Orthorhombic GdAgSiO4 from first principles

The starting structure is that of NaTbGeO4 (Pnma), with Tb replaced by Gd, Na replaced by Ag, and Ge replaced by Si.

Method
VASP relaxed the atoms and the lattice in PBE+U, with PBE PAW potentials (O, Si, Ag, Gd), a 520 eV cutoff, Gaussian smearing of 0.05 eV, U = 6 eV on Gd f and 2×4×4 k-points along the computed cell's own vectors. The spins are collinear and spin–orbit coupling is left out, so no moment has an orbital part. An atom's moment is the part within a sphere round it, so the atoms' moments needn't add up to the cell's. In a test, a search of spin orders like the one below ended with antiparallel spins for three in four known antiferromagnets, and with parallel ones for seven in eight ferromagnets.

Computing times, on virtual CPUs of a shared Intel Xeon server
Method | k-points | Work | Runs | Total CPU time
PBE+U (VASP) | 2×4×4 | 1 cell of 28 atoms, relaxed | 4 | 8.8 h
A total includes any relaxation, mostly from another method's geometry, and further runs for band edges, spin states, other properties or references, whose cells and meshes can differ.

The PBE+U formation energy is against the pure elements, each relaxed by the same method. It includes the fitted corrections of Wang et al. (2021) that the Materials Project uses: −0.687 eV for each O. In a test on known compounds, such values lay typically 0.05 eV per atom from measured enthalpies, and over 0.18 in one case of ten. It doesn't show whether the crystal is stable against other compounds.

Results
Net spin moment of the 28-atom cell: PBE+U gives 28.00 μB
Formation energy: PBE+U gives −2.885 eV/atom
Volume: PBE+U gives 14.45 Å³ per atom

In PBE+U the state given has parallel spins, and a gap at the computed k-points. Its spins started with sizes of 7 μB on Gd. The crystal was first relaxed from a start with parallel spins, and two other patterns of signs were then tried at that geometry. The first state is the one given. The nearest other had antiparallel spins that cancel, and lay within 1 meV per atom of Gd of it, above or below. So small a difference leaves the true order open. The relaxation kept the symmetry of the atoms and their starting spins. Any distortions of under 0.02 Å were then averaged out.

Structure
The crystal is orthorhombic (Pnma). Its 28-atom cell in JSON:
{"lattice_angstrom": [[11.5018, 0.0, 0.0], [0.0, 6.5677, 0.0], [0.0, 0.0, 5.3545]], "species": ["O", "O", "O", "O", "O", "O", "O", "O", "O", "O", "O", "O", "O", "O", "O", "O", "Si", "Si", "Si", "Si", "Ag", "Ag", "Ag", "Ag", "Gd", "Gd", "Gd", "Gd"], "fractional": [[0.0314, 0.75, 0.8547], [0.4686, 0.25, 0.3547], [0.9686, 0.25, 0.1453], [0.5314, 0.75, 0.6453], [0.1754, 0.0553, 0.1858], [0.3246, 0.9447, 0.6858], [0.8246, 0.5553, 0.8142], [0.6754, 0.4447, 0.3142], [0.8246, 0.9447, 0.8142], [0.6754, 0.0553, 0.3142], [0.1754, 0.4447, 0.1858], [0.3246, 0.5553, 0.6858], [0.3794, 0.75, 0.2501], [0.1206, 0.25, 0.7501], [0.6206, 0.25, 0.7499], [0.8794, 0.75, 0.2499], [0.8951, 0.75, 0.9462], [0.6049, 0.25, 0.4462], [0.1049, 0.25, 0.0538], [0.3951, 0.75, 0.5538], [0.0, 0.0, 0.5], [0.5, 0.0, 0.0], [0.0, 0.5, 0.5], [0.5, 0.5, 0.0], [0.2185, 0.75, 0.9907], [0.2815, 0.25, 0.4907], [0.7815, 0.25, 0.0093], [0.7185, 0.75, 0.5093]]}

Spin moments in μB, in the same order of atoms:
PBE+U: −0.01 −0.01 −0.01 −0.01 −0.01 −0.01 −0.01 −0.01 −0.01 −0.01 −0.01 −0.01 −0.01 −0.01 −0.01 −0.01 0.00 0.00 0.00 0.00 0.00 0.00 0.00 0.00 6.84 6.84 6.84 6.84